Relaxed structures: Pb4S2SeTe

One point defect at a time was put into Pb4S2SeTe: Se vacancy; Pb vacancy (next to 3 S and 3 Se); Li interstitial. The perfect cell has 32 atoms. Its lattice was held, and the atoms relaxed.

A neutral Se vacancy in Pb4S2SeTe (P-1), 32-atom cell, relaxed in r2SCAN:
31
Lattice="-7.2119 2.1796 0.0088 0 8.7182 0 -4.5735 -2.1796 -14.8994" pbc="T T T"
S -11.726 6.551 -14.703
Pb -6.333 6.527 -13.993
Pb -6.336 2.191 -13.904
Te -8.554 -0.004 -13.036
Te -8.547 4.339 -13.031
Pb -10.625 2.18 -11.962
Pb -10.657 6.531 -11.993
S -5.337 2.188 -11.046
S -5.289 6.483 -10.897
Pb -7.186 0.013 -10.086
Pb -7.153 4.345 -10.067
Se -9.264 2.091 -9.317
Se -9.239 6.578 -9.18
Pb -4.006 2.221 -8.367
Pb -4.015 6.482 -8.42
S -5.908 4.19 -7.456
S -5.967 0.057 -7.411
Pb -7.713 2.152 -6.513
Pb -7.952 6.773 -6.324
Se -2.591 2.231 -5.579
Pb -4.531 4.344 -4.816
Pb -4.64 8.797 -4.784
S -6.363 2.146 -3.986
S -6.477 6.587 -3.834
Pb -1.194 6.443 -3.298
Pb -1.135 2.211 -2.86
Te -3.204 4.386 -1.909
Te -3.18 8.679 -1.897
Pb -5.416 2.137 -0.951
Pb -5.479 6.586 -0.962
S -7.203 4.339 -0.064

A neutral Se vacancy in Pb4S2SeTe (P-1), 32-atom cell, relaxed in PBEsol:
31
Lattice="-7.1222 2.1522 0.0065 0 8.6086 0 -4.521 -2.1521 -14.6967" pbc="T T T"
S -11.593 6.466 -14.597
Pb -6.25 2.16 -13.728
Pb -6.246 6.444 -13.734
Te -8.446 0 -12.861
Te -8.44 4.293 -12.861
Pb -10.548 6.454 -11.856
Pb -10.537 2.154 -11.81
S -5.27 2.156 -10.883
S -5.249 6.44 -10.804
Pb -7.113 0.018 -9.966
Pb -7.122 4.291 -9.937
Se -9.161 2.125 -9.15
Se -9.135 6.479 -9.088
Pb -4.02 6.424 -8.263
Pb -3.994 2.19 -8.243
S -5.9 4.26 -7.303
S -5.86 8.623 -7.322
Pb -7.715 2.082 -6.385
Pb -7.777 6.583 -6.335
Se -2.527 2.164 -5.509
Pb -4.504 4.33 -4.737
Pb -4.526 8.619 -4.719
S -6.292 2.143 -3.898
S -6.353 6.464 -3.801
Pb -1.141 6.426 -3.163
Pb -1.078 2.163 -2.847
Te -3.143 4.33 -1.87
Te -3.117 8.564 -1.869
Pb -5.349 2.128 -0.979
Pb -5.388 6.481 -0.972
S -7.092 4.282 -0.031

A neutral Pb vacancy (next to 3 S and 3 Se) in Pb4S2SeTe (P-1), 32-atom cell, relaxed in r2SCAN:
31
Lattice="-7.2119 2.1796 0.0088 0 8.7182 0 -4.5735 -2.1796 -14.8994" pbc="T T T"
S -4.578 4.332 -14.81
Pb -6.328 2.17 -13.959
Pb -6.339 6.569 -13.898
Te -8.518 -0.007 -12.954
Te -8.52 4.383 -13.037
Pb -10.646 6.546 -12.019
Pb -10.598 2.196 -11.859
S -5.282 6.573 -11.05
S -5.285 2.162 -11.046
Pb -7.16 0.035 -10.055
Pb -7.174 4.325 -10.039
Se -9.2 2.256 -9.321
Se -9.149 6.474 -9.285
Pb -4.001 6.562 -8.355
Pb -3.985 2.157 -8.34
S -5.796 4.514 -7.517
S -5.784 8.573 -7.45
Pb -7.777 6.525 -6.542
Se -2.671 2.239 -5.606
Se -2.671 6.456 -5.581
Pb -4.579 4.311 -4.865
Pb -4.631 8.741 -4.823
S -6.566 6.623 -3.79
S -6.519 2.094 -3.654
Pb -1.171 6.569 -3.073
Pb -1.125 2.132 -2.981
Te -3.288 4.335 -1.854
Te -3.261 8.736 -1.828
Pb -5.465 2.177 -1.036
Pb -5.45 6.52 -1.007
S -0.049 2.215 -0.109

A neutral Pb vacancy (next to 3 S and 3 Se) in Pb4S2SeTe (P-1), 32-atom cell, relaxed in PBEsol:
31
Lattice="-7.1222 2.1522 0.0065 0 8.6086 0 -4.521 -2.1521 -14.6967" pbc="T T T"
S -4.527 4.287 -14.663
Pb -6.251 2.145 -13.74
Pb -6.252 6.487 -13.7
Te -8.424 4.321 -12.87
Te -8.422 -0.003 -12.809
Pb -10.533 6.464 -11.842
Pb -10.49 2.166 -11.729
S -5.234 2.148 -10.896
S -5.236 6.472 -10.907
Pb -7.103 0.035 -9.911
Pb -7.089 4.273 -9.909
Se -9.1 2.213 -9.192
Se -9.068 6.408 -9.175
Pb -3.977 2.134 -8.212
Pb -3.943 6.482 -8.232
S -5.735 4.436 -7.402
S -5.743 8.491 -7.36
Pb -7.694 6.449 -6.44
Se -2.611 2.192 -5.531
Se -2.624 6.386 -5.505
Pb -4.533 4.258 -4.776
Pb -4.568 8.634 -4.749
S -6.451 6.506 -3.765
S -6.406 2.091 -3.642
Pb -1.13 6.49 -2.983
Pb -1.095 2.108 -2.941
Te -3.217 4.283 -1.83
Te -3.212 8.619 -1.815
Pb -5.393 2.155 -1.014
Pb -5.377 6.437 -1.001
S -0.034 2.171 -0.077

A neutral Li interstitial in Pb4S2SeTe (P-1), 32-atom cell, relaxed in r2SCAN:
33
Lattice="-7.2119 2.1796 0.0088 0 8.7182 0 -4.5735 -2.1796 -14.8994" pbc="T T T"
Pb -6.272 6.562 -14.168
Pb -6.373 2.173 -13.937
Te -8.569 -0.003 -13.005
Te -8.568 4.349 -13.003
Pb -10.893 6.589 -12.078
Pb -10.695 2.165 -12.005
Li -7.782 6.52 -11.494
S -5.301 2.185 -11.021
S -5.398 6.528 -11.033
Pb -7.121 0.226 -9.951
Pb -7.157 4.108 -9.939
Se -9.311 2.158 -9.268
Se -9.226 6.548 -9.34
Pb -4.051 6.493 -8.397
Pb -3.93 2.234 -8.341
S -5.894 4.342 -7.4
S -5.896 8.72 -7.423
Pb -7.786 6.553 -6.539
Pb -7.8 2.173 -6.433
Se -2.562 2.181 -5.597
Se -2.564 6.525 -5.603
Pb -4.61 4.375 -4.761
Pb -4.609 8.727 -4.822
S -6.48 6.532 -3.859
S -6.475 2.175 -3.849
Pb -1.089 6.518 -2.969
Pb -1.071 2.209 -2.925
Te -3.218 4.363 -1.856
Te -3.231 8.708 -1.931
Pb -5.382 2.182 -1.003
Pb -5.396 6.557 -0.981
S -7.195 4.349 -0.033
S -0.007 6.544 -0.02

A neutral Li interstitial in Pb4S2SeTe (P-1), 32-atom cell, relaxed in PBEsol:
33
Lattice="-7.1222 2.1522 0.0065 0 8.6086 0 -4.521 -2.1521 -14.6967" pbc="T T T"
Pb -6.199 6.469 -13.937
Pb -6.271 2.145 -13.733
Te -8.455 0.006 -12.844
Te -8.463 4.293 -12.837
Pb -10.586 2.135 -11.85
Pb -10.745 6.501 -11.92
Li -7.705 6.445 -11.351
S -5.228 2.156 -10.89
S -5.34 6.459 -10.897
Pb -7.054 0.212 -9.838
Pb -7.082 4.076 -9.825
Se -9.112 6.469 -9.211
Se -9.201 2.137 -9.129
Pb -4.012 6.416 -8.261
Pb -3.916 2.197 -8.217
S -5.819 0.012 -7.327
S -5.831 4.288 -7.297
Pb -7.693 6.466 -6.453
Pb -7.708 2.141 -6.365
Se -2.527 2.16 -5.515
Se -2.545 6.442 -5.535
Pb -4.551 4.308 -4.686
Pb -4.556 8.611 -4.745
S -6.384 2.145 -3.785
S -6.386 6.458 -3.8
Pb -1.049 2.171 -2.871
Pb -1.069 6.436 -2.907
Te -3.185 8.607 -1.902
Te -3.168 4.303 -1.828
Pb -5.329 2.152 -1.006
Pb -5.333 6.469 -0.996
S -7.093 4.308 -0.015
S -7.119 8.604 -0.038
